Tetragonal HfCoNiSi2 from first principles

This crystal was built from HfCoNiSi2 (P4/nmm; itself made from HfNi2Si2 by substitution) by rearranging the Co and Ni atoms into a pattern of space group P42/mmc.

How was it computed?
The geometry is from PBEsol (VASP, 450 eV cutoff) under symmetry constraints. Single-point runs followed with r2SCAN (VASP). Values from the machine-learned potential MACE-MPA-0 follow a separate relaxation.

Computing times, on virtual CPUs of a shared Intel Xeon server
Method | k-points | One run
PBEsol (VASP) | 9×9×4 | 4.5 min on 2 CPUs
r2SCAN (VASP) | 9×9×4 | 9.7 min on 4 CPUs
MACE-MPA-0 | n/a | under 1 s on 1 CPU
One run is the wall time to compute the 10-atom cell from scratch, at fixed geometry with those k-points, plus any analysis of its bands, orbitals and charges, which differs between methods.

The density of states is a broadened average over interpolated bands, and can be 20% or more from the value at the Fermi level itself. Bulk HfCoNiSi2 (P42/mmc order) was computed with parallel spins. At its relaxed geometry under PBEsol, one antiparallel start ends within 15 meV per magnetic atom, so the true order is left open.

Where are the atoms?
The crystal is tetragonal (P42/mmc). Its primitive cell in fractional coordinates:
a, b, c = 3.691, 3.691, 9.612 Å; α, β, γ = 90°, 90°, 90°
Si 0.5 0 0.1291
Si 0.5 0 0.3678
Si 0 0.5 0.6291
Si 0 0.5 0.8678
Co 0.5 0.5 0.9984
Co 0.5 0.5 0.4984
Ni 0 0 0.9984
Ni 0 0 0.4984
Hf 0.5 0 0.7484
Hf 0 0.5 0.2484

What is known of its stability?
At 0 K, MACE-MPA-0 finds no imaginary vibration in a supercell of 40 atoms. In PBEsol another ordering, of space group P4/nmm, lies 21 meV/atom lower.

What does the calculation predict?
Property | PBEsol | MACE-MPA-0 | r2SCAN
Formation energy (eV/atom) | −0.817 | −0.760 | n/a
Spin moment per atom (μB) | 0.07 | n/a | 0.22
Volume per atom (Å³) | 13.10 | 13.57 | n/a
Bulk modulus (GPa) | n/a | 175 | n/a
Density of states within 0.4 eV of E_F (states/eV per atom) | 0.65 | n/a | 0.41

It has no band gap in PBEsol, and the states at the Fermi level are mainly Co d and Ni d.